Relaxed structures: TiMo

Films of TiMo with (010) faces were cut to different thicknesses. Each has the bulk's composition, and bare surfaces. Indices refer to the conventional cell of the ordered crystal (Cmmm). On the cubic axes of the simpler crystal in which Ti and Mo aren't told apart, (010) is of the type {110}. The in-plane lattice was held at the bulk's, and all atoms relaxed.

The (010) surface of TiMo (Cmmm), 7.0 Å film, relaxed in PBE:
6
Lattice="4.3082 0 0 0 3.1766 0 0 0 17.6742" pbc="T T F"
Ti 0 1.588 6.505
Mo 2.154 0 6.654
Ti 0 0 8.837
Mo 2.154 1.588 8.837
Mo 2.154 0 11.02
Ti 0 1.588 11.17

The (010) surface of TiMo (Cmmm), 16.4 Å film, relaxed in PBE:
14
Lattice="4.3082 0 0 0 3.1766 0 0 0 27.0227" pbc="T T F"
Ti 0 1.588 6.528
Mo 2.154 0 6.716
Ti 0 0 8.809
Mo 2.154 1.588 8.902
Mo 2.154 0 11.182
Ti 0 1.588 11.164
Ti 0 0 13.511
Mo 2.154 1.588 13.511
Mo 2.154 0 15.841
Ti 0 1.588 15.859
Mo 2.154 1.588 18.121
Ti 0 0 18.214
Mo 2.154 0 20.306
Ti 0 1.588 20.494

The (010) surface of TiMo (Cmmm), 21.0 Å film, relaxed in PBE:
18
Lattice="4.3082 0 0 0 3.1766 0 0 0 31.6969" pbc="T T F"
Ti 0 1.588 6.53
Mo 2.154 0 6.718
Ti 0 0 8.812
Mo 2.154 1.588 8.904
Mo 2.154 0 11.191
Ti 0 1.588 11.173
Ti 0 0 13.518
Mo 2.154 1.588 13.518
Mo 2.154 0 15.848
Ti 0 1.588 15.848
Ti 0 0 18.179
Mo 2.154 1.588 18.179
Mo 2.154 0 20.506
Ti 0 1.588 20.524
Mo 2.154 1.588 22.793
Ti 0 0 22.885
Mo 2.154 0 24.978
Ti 0 1.588 25.167
